Hf3ZrNb2V2N8 (P1)

Hf3ZrNb2V2N8 was built from Hf2NbVN4 (Cm; itself made from NbN by substitution) by replacing 25% of the Hf by Zr in an ordered pattern.

We optimised the atoms and lattice with plane-wave r2SCAN in our DFT code. For comparison we relaxed it with PBEsol (our DFT code), the machine-learned potential MACE-MPA-0 and SOGGA (VASP).

Computing times, on virtual CPUs of a shared AMD EPYC server
Method | k-points | One run
r2SCAN (our DFT code) | 7×6×6 | 3.2 min on 2 CPUs
PBEsol (our DFT code) | 7×6×6 | 1.9 min on 2 CPUs
SOGGA (VASP) | 7×6×6 | not given
r2SCAN+rVV10 (our DFT code) | 7×6×6 | 3.4 min on 2 CPUs
HSE06 (our DFT code) | 7×6×6 | 2.2 min on 16 CPUs
MACE-MPA-0 | n/a | under 1 s on 1 CPU
PBEsol+DMFT (w2dynamics) | 6×6×6 | not given
One run is the wall time to compute the 16-atom cell from scratch, at fixed geometry with those k-points, plus any analysis of its bands, orbitals and charges, which differs between methods. DMFT's k-points and times are for primitive cells, which can have fewer atoms, and one run covers its bands and all the iterations of its loop.

SOGGA is a GGA for solids, which keeps the gradient expansion to second order. The density of states is a broadened average over interpolated bands, and can be 20% or more from the value at the Fermi level itself.

Triclinic, P1 (No. 1), with a = 5.388 Å, b = 6.253 Å, c = 6.352 Å, α = 119.5°, β = 90.8°, γ = 106.9°
N (0.003, 0.002, 0.003), (0.007, 0.499, 0.996), (0.000, 0.499, 0.502), (0.999, 0.002, 0.500), (0.490, 0.485, 0.738), (0.486, 0.997, 0.739), (0.489, 0.503, 0.260), (0.495, 0.001, 0.256)
V (0.309, 0.768, 0.885), (0.304, 0.275, 0.893)
Nb (0.712, 0.238, 0.110), (0.713, 0.728, 0.111)
Zr (0.758, 0.762, 0.645)
Hf (0.762, 0.260, 0.639), (0.238, 0.240, 0.361), (0.235, 0.740, 0.363)

Property | r2SCAN | PBEsol | MACE-MPA-0 | SOGGA
Formation energy (eV/atom) | −1.550 | −1.526 | −1.397 | −1.597
Volume per atom (Å³) | 10.94 | 10.68 | 11.04 | 10.56
Density of states within 0.4 eV of E_F (states/eV per atom) | 0.25 | 0.30 | n/a | 0.30

It has no band gap in r2SCAN, and the states at the Fermi level are mainly V d and Nb d. Dynamical mean-field theory (PBEsol+DMFT in w2dynamics; U = 3.1 eV and J = 0.48 eV on Nb d; U = 5.8 eV and J = 0.64 eV on V d; a static U of 6 eV on N p) describes the paramagnet at 600 K. Such results depend on U and J, and some true Mott insulators stay metals. The paramagnet is a Fermi liquid. It has a mass enhancement of 1.5 and no large unscreened d moment.